Relaxed structures: Fe3CoPtNi

In Fe3CoPtNi, every Fe atom was replaced by Mn, Cu or Ru. Each began in the structure of Fe3CoPtNi, and the atoms and the lattice relaxed within its symmetry.

Fe3CoPtNi (P4mm), spin-polarized, relaxed in PBEsol (GPAW):
{"group": "P4mm", "cell": {"a": 2.65, "c": 10.147}, "sites": [["Co", "1b", 0.5, 0.5, 0.5125], ["Fe", "1a", 0, 0, 0.3553], ["Fe", "1a", 0, 0, 0.6609], ["Fe", "1a", 0, 0, 0.9829], ["Ni", "1b", 0.5, 0.5, 0.8199], ["Pt", "1b", 0.5, 0.5, 0.1685]]}

Fe3CoPtNi (P4mm), spin-polarized, relaxed in AM05 (VASP):
{"group": "P4mm", "cell": {"a": 2.64, "c": 10.097}, "sites": [["Co", "1b", 0.5, 0.5, 0.5123], ["Fe", "1a", 0, 0, 0.3554], ["Fe", "1a", 0, 0, 0.6605], ["Fe", "1a", 0, 0, 0.9832], ["Ni", "1b", 0.5, 0.5, 0.82], ["Pt", "1b", 0.5, 0.5, 0.1687]]}

Mn3CoPtNi (P4mm), spin-polarized, relaxed in AM05 (VASP):
{"group": "P4mm", "cell": {"a": 2.917, "c": 8.81}, "sites": [["Co", "1b", 0.5, 0.5, 0.5081], ["Mn", "1a", 0, 0, 0.3539], ["Mn", "1a", 0, 0, 0.6639], ["Mn", "1a", 0, 0, 0.9816], ["Ni", "1b", 0.5, 0.5, 0.825], ["Pt", "1b", 0.5, 0.5, 0.1675]]}

Cu3CoPtNi (P4mm), spin-polarized, relaxed in AM05 (VASP):
{"group": "P4mm", "cell": {"a": 2.62, "c": 10.248}, "sites": [["Co", "1b", 0.5, 0.5, 0.51], ["Cu", "1a", 0, 0, 0.3479], ["Cu", "1a", 0, 0, 0.6691], ["Cu", "1a", 0, 0, 0.983], ["Ni", "1b", 0.5, 0.5, 0.8244], ["Pt", "1b", 0.5, 0.5, 0.1657]]}

Ru3CoPtNi (P4mm), spin-polarized, relaxed in AM05 (VASP):
{"group": "P4mm", "cell": {"a": 2.623, "c": 10.943}, "sites": [["Co", "1b", 0.5, 0.5, 0.5062], ["Ni", "1b", 0.5, 0.5, 0.8266], ["Pt", "1b", 0.5, 0.5, 0.1669], ["Ru", "1a", 0, 0, 0.3506], ["Ru", "1a", 0, 0, 0.6649], ["Ru", "1a", 0, 0, 0.9847]]}

Ru3CoPtNi (P4mm), held on the lattice of Fe3CoPtNi, spin-polarized, relaxed in PBEsol (GPAW):
{"group": "P4mm", "cell": {"a": 2.65, "c": 10.142}, "sites": [["Co", "1b", 0.5, 0.5, 0.5086], ["Ni", "1b", 0.5, 0.5, 0.8254], ["Pt", "1b", 0.5, 0.5, 0.1658], ["Ru", "1a", 0, 0, 0.3533], ["Ru", "1a", 0, 0, 0.6669], ["Ru", "1a", 0, 0, 0.98]]}

Ru3CoPtNi (P4mm), held on the lattice of Fe3CoPtNi, spin-polarized, relaxed in AM05 (VASP):
{"group": "P4mm", "cell": {"a": 2.64, "c": 10.091}, "sites": [["Co", "1b", 0.5, 0.5, 0.5087], ["Ni", "1b", 0.5, 0.5, 0.8252], ["Pt", "1b", 0.5, 0.5, 0.1659], ["Ru", "1a", 0, 0, 0.3535], ["Ru", "1a", 0, 0, 0.6667], ["Ru", "1a", 0, 0, 0.98]]}
